Ge2YGaTe5 (R3m)

This crystal was built from Ge2BiSbTe5 (R3m; itself made from Ge2Bi2Te5 by substitution) by replacing Sb by Ga, then replacing Bi by Y.

Quantum ESPRESSO relaxed the cell in rev-vdW-DF2, with GBRV 1.5 ultrasoft PBE pseudopotentials, cutoffs of 50 Ry for the orbitals and 400 Ry for the density, and Gaussian smearing of 0.1 eV.

Computing times, on virtual CPUs of a shared server
Method | k-points | One run
rev-vdW-DF2 (Quantum ESPRESSO) | 8×8×8 | 6.6 min on 16 CPUs
One run is the wall time to compute the 9-atom cell from scratch, at fixed geometry with those k-points, plus any analysis of its bands, orbitals and charges, which differs between methods.

The density of states is a broadened average over interpolated bands, and can be 20% or more from the value at the Fermi level itself.

{"space_group": "R3m (No. 160, hexagonal axes)", "abc_angstrom": [4.177, 4.177, 52.357], "angles": [90, 90, 120], "sites": [["Ge", "3a", 0, 0, 0.0883], ["Ge", "3a", 0, 0, 0.4924], ["Ga", "3a", 0, 0, 0.3134], ["Te", "3a", 0, 0, 0.6061], ["Te", "3a", 0, 0, 0.7967], ["Te", "3a", 0, 0, 0.2011], ["Te", "3a", 0, 0, 0.0054], ["Te", "3a", 0, 0, 0.3938], ["Y", "3a", 0, 0, 0.9029]]}

Method | Formation energy (eV/atom) | Volume per atom (Å³) | Density of states at E_F (states/eV per atom)
rev-vdW-DF2 | −0.465 | 29.30 | 0.36

It has no band gap in rev-vdW-DF2.

At 0 K, local-orbital LDA in the program CP2K finds a vibration that is very soft or unstable.